Relaxed structures: Cd2BiAsO6

One point defect at a time was put into Cd2BiAsO6: O vacancy (site 2 of 4); Bi-on-Cd antisite; Li interstitial. The perfect cell has 40 atoms. Its lattice was held, and the atoms relaxed.

Cd2BiAsO6 (Cmc21), relaxed in r2SCAN:
{"group": "Cmc2_1", "cell": {"a": 8.659, "b": 11.971, "c": 5.463}, "sites": [["As", "4a", 0, 0.3173, 0.9546], ["Bi", "4a", 0, 0.0944, 0.4987], ["Cd", "8b", 0.196, 0.3962, 0.4938], ["O", "4a", 0, 0.3209, 0.2663], ["O", "4a", 0, 0.4444, 0.8143], ["O", "8b", 0.1544, 0.0021, 0.239], ["O", "8b", 0.1609, 0.2539, 0.846]]}

Cd2BiAsO6 (Cmc21), relaxed in PBEsol:
{"group": "Cmc2_1", "cell": {"a": 8.645, "b": 11.824, "c": 5.46}, "sites": [["As", "4a", 0, 0.3187, 0.5452], ["Bi", "4a", 0, 0.0964, 0.9992], ["Cd", "8b", 0.1956, 0.3966, 0.0079], ["O", "4a", 0, 0.3149, 0.2304], ["O", "4a", 0, 0.4508, 0.673], ["O", "8b", 0.1556, 0.0034, 0.2602], ["O", "8b", 0.1614, 0.2556, 0.6623]]}

Cd2BiAsO6 (Cmc21), relaxed in r2SCAN+D3(BJ)-ATM:
{"group": "Cmc2_1", "cell": {"a": 8.622, "b": 11.842, "c": 5.466}, "sites": [["As", "4a", 0, 0.3192, 0.9557], ["Bi", "4a", 0, 0.0955, 0.4974], ["Cd", "8b", 0.1954, 0.3962, 0.4922], ["O", "4a", 0, 0.3168, 0.2671], ["O", "4a", 0, 0.45, 0.8279], ["O", "8b", 0.1548, 0.0025, 0.2378], ["O", "8b", 0.1612, 0.2565, 0.8418]]}

A neutral O vacancy (site 2 of 4) in Cd2BiAsO6 (Cmc21), 40-atom cell, relaxed in r2SCAN:
39
Lattice="-8.6587 0 0 4.3293 -5.9854 5.4635 -4.3293 5.9854 5.4635" pbc="T T T"
O -4.329 -0.297 0.541
O -7.308 -0.026 1.497
O -1.35 -0.026 1.497
Bi -8.659 1.139 2.769
Cd -6.047 -1.306 2.89
Cd -2.612 -1.306 2.89
As -4.329 2.049 2.982
O -1.375 -3.412 3.546
O 1.375 -3.412 3.546
O -4.329 0.441 3.483
O -5.708 2.786 3.666
O -2.951 2.786 3.666
O -4.329 -2.319 3.996
O -8.659 3.651 4.017
O -7.32 0.024 4.213
O -1.339 0.024 4.213
Cd -6.225 1.458 5.526
Cd -2.434 1.458 5.526
Cd -1.796 -4.619 5.579
Cd 1.796 -4.619 5.579
Bi 0 -1.094 5.56
Bi -4.329 4.85 5.56
As -4.329 -1.833 5.717
As -8.659 4.043 5.669
O -5.7 -2.747 6.374
O -2.959 -2.747 6.374
O -10.033 3.343 6.403
O -7.284 3.343 6.403
O -4.329 2.116 6.597
O 0 -3.688 6.765
O -7.311 0.033 6.924
O -1.348 0.033 6.924
Cd -6.1 -1.356 8.258
Cd -2.559 -1.356 8.258
Bi -8.659 1.142 8.33
As -4.329 1.867 8.301
O -4.329 0.202 8.538
O -7.319 -0.017 9.682
O -1.34 -0.017 9.682

A neutral O vacancy (site 2 of 4) in Cd2BiAsO6 (Cmc21), 40-atom cell, relaxed in PBEsol:
39
Lattice="-8.6454 0 0 4.3227 -5.9121 5.4599 -4.3227 5.9121 5.4599" pbc="T T T"
O -4.323 -0.243 0.498
O -7.288 -0.038 1.491
O -1.357 -0.038 1.491
Bi -8.645 1.145 2.755
Cd -6.041 -1.295 2.896
Cd -2.604 -1.295 2.896
As -4.323 2.017 2.983
O -4.323 0.39 3.456
O -1.382 -3.364 3.561
O 1.382 -3.364 3.561
O -5.705 2.751 3.69
O -2.94 2.751 3.69
O -4.323 -2.328 3.99
O -8.645 3.571 4.007
O -7.3 0.03 4.204
O -1.345 0.03 4.204
Bi 0 -1.102 5.547
Cd -6.219 1.44 5.534
Cd -2.426 1.44 5.534
Bi -4.323 4.769 5.545
Cd -1.797 -4.562 5.58
Cd 1.797 -4.562 5.58
As -4.323 -1.798 5.714
As -8.645 4.007 5.661
O -5.697 -2.715 6.392
O -2.948 -2.715 6.392
O -10.025 3.311 6.416
O -7.266 3.311 6.416
O -4.323 2.127 6.583
O 0 -3.599 6.759
O -7.292 0.027 6.912
O -1.353 0.027 6.912
Cd -6.098 -1.343 8.253
Cd -2.547 -1.343 8.253
Bi -8.645 1.153 8.318
As -4.323 1.845 8.297
O -4.323 0.166 8.495
O -7.299 -0.009 9.667
O -1.347 -0.009 9.667

A neutral O vacancy (site 2 of 4) in Cd2BiAsO6 (Cmc21), 40-atom cell, relaxed in r2SCAN+D3(BJ)-ATM:
39
Lattice="-8.6219 0 0 4.311 -5.9212 5.4659 -4.311 5.9212 5.4659" pbc="T T T"
O -4.311 -0.269 0.517
O -7.274 -0.028 1.496
O -1.348 -0.028 1.496
Bi -8.622 1.138 2.767
Cd -6.025 -1.302 2.894
Cd -2.597 -1.302 2.894
As -4.311 2.02 2.981
O -1.373 -3.361 3.548
O 1.373 -3.361 3.548
O -4.311 0.407 3.46
O -5.687 2.748 3.675
O -2.935 2.748 3.675
O -4.311 -2.317 4.012
O -8.622 3.594 4.027
O -7.287 0.024 4.212
O -1.334 0.024 4.212
Cd -6.195 1.435 5.533
Cd -2.427 1.435 5.533
Cd -1.788 -4.563 5.581
Cd 1.788 -4.563 5.581
Bi 0 -1.099 5.558
Bi -4.311 4.791 5.56
As -4.311 -1.798 5.718
As -8.622 4.005 5.671
O -5.678 -2.709 6.384
O -2.944 -2.709 6.384
O -9.994 3.311 6.411
O -7.25 3.311 6.411
O -4.311 2.104 6.602
O 0 -3.626 6.775
O -7.278 0.025 6.925
O -1.344 0.025 6.925
Cd -6.076 -1.347 8.266
Cd -2.546 -1.347 8.266
Bi -8.622 1.142 8.329
As -4.311 1.855 8.303
O -4.311 0.193 8.536
O -7.285 -0.011 9.684
O -1.337 -0.011 9.684

A neutral Bi-on-Cd antisite in Cd2BiAsO6 (Cmc21), 40-atom cell, relaxed in r2SCAN:
40
Lattice="-8.6587 0 0 4.3293 -5.9854 5.4635 -4.3293 5.9854 5.4635" pbc="T T T"
O -4.373 -0.646 0.978
O -7.354 -0.009 1.449
O -1.363 -0.015 1.41
Cd -2.637 -1.272 2.746
Cd -6.036 -1.198 2.798
Bi -8.71 1.148 2.757
As -4.321 2.154 2.954
O -1.494 -3.213 3.571
O -2.89 2.806 3.6
O -5.649 3.033 3.573
O 1.273 -2.956 3.673
O -4.44 0.617 3.66
O -4.347 -2.214 3.95
O -1.353 -0.02 4.148
O -8.797 3.727 4.094
O -7.346 0.079 4.173
Bi 0.049 -1.15 5.434
Cd -1.675 -4.775 5.532
Cd 1.734 -4.66 5.512
Cd -5.982 1.23 5.508
Cd -2.619 1.264 5.472
Bi -4.305 4.846 5.529
As -4.305 -2.149 5.651
As -8.743 3.77 5.788
O -2.923 -2.917 6.271
O -5.706 -2.841 6.329
O -4.252 -0.567 6.286
O -7.331 3.006 6.358
O -10.111 3.027 6.46
O 0.009 -3.787 6.71
O -4.316 2.216 6.724
O -7.259 -0.053 6.894
O -1.274 0.004 6.909
Cd -6.082 -1.359 8.241
Bi -2.603 -1.119 8.244
Bi -8.473 1.181 8.205
As -4.351 2.181 8.431
O -4.212 0.599 9.078
O -7.289 -0.018 9.638
O -1.314 0.05 9.616

A neutral Bi-on-Cd antisite in Cd2BiAsO6 (Cmc21), 40-atom cell, relaxed in PBEsol:
40
Lattice="-8.6454 0 0 4.3227 -5.9121 5.4599 -4.3227 5.9121 5.4599" pbc="T T T"
O -4.366 -0.547 0.888
O -7.34 -0.048 1.444
O -1.378 -0.015 1.406
Bi -8.68 1.15 2.74
Cd -6.032 -1.208 2.8
Cd -2.645 -1.225 2.771
As -4.315 2.111 2.956
O -1.508 -3.174 3.601
O -4.389 0.531 3.597
O -2.897 2.788 3.642
O -5.674 2.935 3.622
O 1.281 -2.975 3.713
O -4.345 -2.243 3.942
O -1.337 -0.002 4.144
O -8.771 3.619 4.073
O -7.299 0.089 4.161
Bi 0.075 -1.149 5.428
Cd -1.673 -4.736 5.54
Cd 1.709 -4.612 5.522
Cd -5.964 1.234 5.502
Cd -2.596 1.26 5.475
Bi -4.327 4.766 5.506
As -4.304 -2.128 5.655
As -8.714 3.754 5.778
O -2.93 -2.913 6.309
O -4.205 -0.524 6.258
O -5.721 -2.786 6.362
O -7.293 3.018 6.397
O -10.079 3.013 6.495
O -0.002 -3.673 6.696
O -4.307 2.244 6.7
O -7.222 -0.044 6.88
O -1.263 -0.002 6.891
Bi -2.614 -1.114 8.22
Bi -8.465 1.198 8.189
Cd -6.067 -1.321 8.259
As -4.363 2.139 8.421
O -4.263 0.517 8.999
O -7.288 -0.005 9.631
O -1.339 0.078 9.599

A neutral Bi-on-Cd antisite in Cd2BiAsO6 (Cmc21), 40-atom cell, relaxed in r2SCAN+D3(BJ)-ATM:
40
Lattice="-8.6219 0 0 4.311 -5.9212 5.4659 -4.311 5.9212 5.4659" pbc="T T T"
O -4.348 -0.562 0.892
O -1.357 0 1.417
O -7.318 -0.042 1.452
Cd -6.013 -1.217 2.802
Cd -2.636 -1.221 2.773
Bi -8.643 1.148 2.756
As -4.3 2.112 2.959
O -1.491 -3.174 3.586
O -4.364 0.546 3.597
O -2.894 2.794 3.628
O -5.658 2.921 3.613
O 1.281 -2.998 3.696
O -4.334 -2.225 3.954
O -8.758 3.643 4.097
O -1.319 0 4.158
O -7.281 0.074 4.173
Bi 0.071 -1.141 5.445
Cd -1.663 -4.741 5.539
Cd 1.706 -4.614 5.531
Cd -5.949 1.241 5.507
Cd -2.592 1.265 5.48
Bi -4.31 4.779 5.534
As -4.295 -2.125 5.651
As -8.69 3.762 5.785
O -2.929 -2.914 6.276
O -5.705 -2.778 6.345
O -4.205 -0.534 6.251
O -7.277 3.028 6.385
O -10.05 3.027 6.488
O -0.002 -3.695 6.723
O -4.292 2.226 6.726
O -7.22 -0.029 6.897
O -1.267 -0.004 6.914
Bi -2.6 -1.124 8.24
Bi -8.451 1.188 8.214
Cd -6.047 -1.318 8.26
As -4.349 2.136 8.429
O -4.261 0.527 9.008
O -7.286 -0.011 9.648
O -1.345 0.048 9.618

A neutral Li interstitial in Cd2BiAsO6 (Cmc21), 40-atom cell, relaxed in r2SCAN:
41
Lattice="-8.6587 0 0 4.3293 -5.9854 5.4635 -4.3293 5.9854 5.4635" pbc="T T T"
O -4.562 -0.647 0.978
O -7.493 -0.112 1.438
O -1.491 0.141 1.502
Cd -6.046 -1.246 2.747
Cd -2.698 -1.122 2.844
Bi -8.671 1.206 2.755
As -4.251 2.105 3.044
O 1.35 -3.018 3.62
O -1.428 -2.855 3.578
O -2.82 2.78 3.62
O -5.634 2.95 3.571
O -4.289 0.545 3.692
O -4.366 -2.205 4.003
O -8.725 3.848 4.028
O -7.199 0.147 4.111
O -1.21 0.082 4.253
Bi 0.231 -1.082 5.39
Cd -1.747 -4.989 5.498
Cd -6.024 1.408 5.51
Bi -4.606 4.886 5.541
Cd 1.678 -4.46 5.589
Cd -2.598 1.124 5.604
As -4.287 -2.149 5.7
As -8.689 3.795 5.739
O -3.005 -3.119 6.249
O -7.181 3.262 6.301
O -5.742 -2.717 6.383
O -4.111 -0.599 6.387
O -9.942 2.851 6.384
O -4.303 2.212 6.748
O -0.097 -3.757 6.789
O -7.239 0.075 6.847
O -1.252 -0.389 7.067
Li -1.549 -2.427 7.16
Bi -8.697 1.075 8.209
Cd -6.166 -1.319 8.25
As -4.42 2.311 8.449
Cd -3 -0.721 8.473
O -4.551 0.766 9.192
O -7.498 -0.111 9.606
O -1.482 0.234 9.738

A neutral Li interstitial in Cd2BiAsO6 (Cmc21), 40-atom cell, relaxed in PBEsol:
41
Lattice="-8.6454 0 0 4.3227 -5.9121 5.4599 -4.3227 5.9121 5.4599" pbc="T T T"
O -4.535 -0.578 0.935
O -7.463 -0.133 1.428
O -1.485 0.129 1.494
Cd -6.016 -1.227 2.732
Bi -8.639 1.209 2.739
Cd -2.674 -1.114 2.855
As -4.235 2.069 3.046
O 1.348 -2.988 3.649
O -1.443 -2.834 3.645
O -5.629 2.908 3.589
O -4.277 0.483 3.655
O -2.802 2.739 3.663
O -4.36 -2.229 3.984
O -8.698 3.749 4.006
O -7.162 0.151 4.101
O -1.204 0.09 4.243
Bi 0.242 -1.088 5.374
Cd -1.761 -4.912 5.48
Cd -5.997 1.376 5.519
Bi -4.605 4.797 5.524
Cd 1.66 -4.429 5.6
Cd -2.574 1.123 5.603
As -4.298 -2.117 5.693
As -8.654 3.764 5.733
O -3.017 -3.087 6.285
O -7.141 3.236 6.324
O -5.763 -2.673 6.396
O -4.12 -0.543 6.356
O -9.92 2.839 6.422
O -4.295 2.242 6.731
O -0.088 -3.669 6.777
O -7.229 0.077 6.845
O -1.273 -0.387 7.046
Li -1.545 -2.386 7.162
Bi -8.705 1.085 8.194
Cd -6.161 -1.293 8.259
Cd -3.008 -0.721 8.447
As -4.424 2.281 8.45
O -4.585 0.707 9.147
O -7.495 -0.098 9.597
O -1.509 0.228 9.717

A neutral Li interstitial in Cd2BiAsO6 (Cmc21), 40-atom cell, relaxed in r2SCAN+D3(BJ)-ATM:
41
Lattice="-8.6219 0 0 4.311 -5.9212 5.4659 -4.311 5.9212 5.4659" pbc="T T T"
O -4.496 -0.586 0.939
O -7.436 -0.107 1.427
O -1.466 0.117 1.507
Cd -6.008 -1.237 2.732
Bi -8.621 1.202 2.752
Cd -2.675 -1.122 2.859
As -4.242 2.091 3.048
O 1.337 -3.001 3.639
O -1.443 -2.871 3.62
O -5.632 2.929 3.567
O -4.28 0.525 3.674
O -2.82 2.765 3.65
O -4.354 -2.201 4.007
O -8.68 3.77 4.035
O -7.159 0.138 4.107
O -1.204 0.088 4.255
Bi 0.236 -1.083 5.388
Cd -1.74 -4.904 5.482
Cd -5.98 1.375 5.516
Bi -4.563 4.817 5.538
Cd 1.649 -4.457 5.607
Cd -2.578 1.129 5.613
As -4.291 -2.119 5.701
As -8.639 3.773 5.744
O -3.002 -3.068 6.268
O -7.149 3.215 6.328
O -5.74 -2.694 6.388
O -4.126 -0.564 6.376
O -9.92 2.88 6.41
O -0.093 -3.689 6.798
O -7.217 0.076 6.849
O -4.287 2.217 6.757
Li -1.534 -2.39 7.146
O -1.261 -0.381 7.059
Bi -8.668 1.081 8.213
Cd -6.123 -1.288 8.256
Cd -2.97 -0.754 8.47
As -4.407 2.267 8.458
O -4.542 0.707 9.159
O -7.462 -0.094 9.604
O -1.475 0.222 9.741
